Relaxed structures: Pb4SnS4Se

In Pb4SnS4Se, one Sn atom in 5 was replaced by Al, In or Sb. All runs used one cell of 50 atoms, in which the atoms and the lattice relaxed.

Sb substituting for Sn in Pb4SnS4Se (C2), 1 in 5, relaxed in optB88-vdW (CP2K) (doubtful: the cells may differ in a second way, such as a distortion that only some of them made, so their differences needn't come from the stated change):
50
Lattice="-8.5884 6.0511 0 -6.4594 -3.0519 -10.7043 -6.4594 -3.0519 10.7043" pbc="T T T"
Sb -6.459 -3.052 -10.588
Pb -6.459 -3.052 -6.399
Se -15.053 -0.039 -6.414
Se -10.754 -0.026 -6.411
Se -6.454 -0.013 -6.414
S -8.622 -3.056 -4.288
S -12.885 3.003 -4.288
Pb -17.206 -0.049 -4.172
Pb -12.893 -0.021 -4.166
Pb -8.614 -0.032 -4.166
Pb -4.301 -0.004 -4.172
Pb -6.459 -3.052 -2.162
Pb -10.767 -3.064 -2.139
S -10.754 -0.026 -2.066
Pb -10.74 3.011 -2.139
S -19.336 -0.052 -2.034
S -15.088 -0.038 -2.035
S -6.419 -0.015 -2.035
S -2.171 0 -2.034
S -12.912 -3.243 -0.029
S -8.607 -2.944 -0.042
Sn -17.191 -0.085 -0.035
Sn -8.603 -0.107 0.035
Sn -4.316 0.033 -0.035
Sn -12.904 0.054 0.035
S -12.9 2.891 -0.042
S -8.595 3.19 -0.029
S -19.512 -0.052 1.963
S -1.995 -0.001 1.963
Pb -10.774 -3.054 2.058
Pb -6.459 -3.052 2.075
Pb -15.042 -3.038 2.063
S -15.041 -0.036 2.081
S -10.754 -0.026 2.069
S -6.466 -0.016 2.081
Pb -10.733 3.002 2.058
Pb -6.465 2.985 2.063
Se -8.606 -3.064 4.294
Pb -17.166 -0.037 4.318
Pb -12.898 -0.033 4.264
Pb -8.609 -0.02 4.264
Pb -4.341 -0.015 4.318
Se -12.901 3.011 4.294
S -15.096 -0.034 6.372
S -10.754 -0.026 6.433
S -6.411 -0.018 6.372
Pb -6.459 -3.052 6.539
Pb -12.909 -0.013 8.55
Pb -8.598 -0.04 8.55
S -10.754 -0.026 10.632
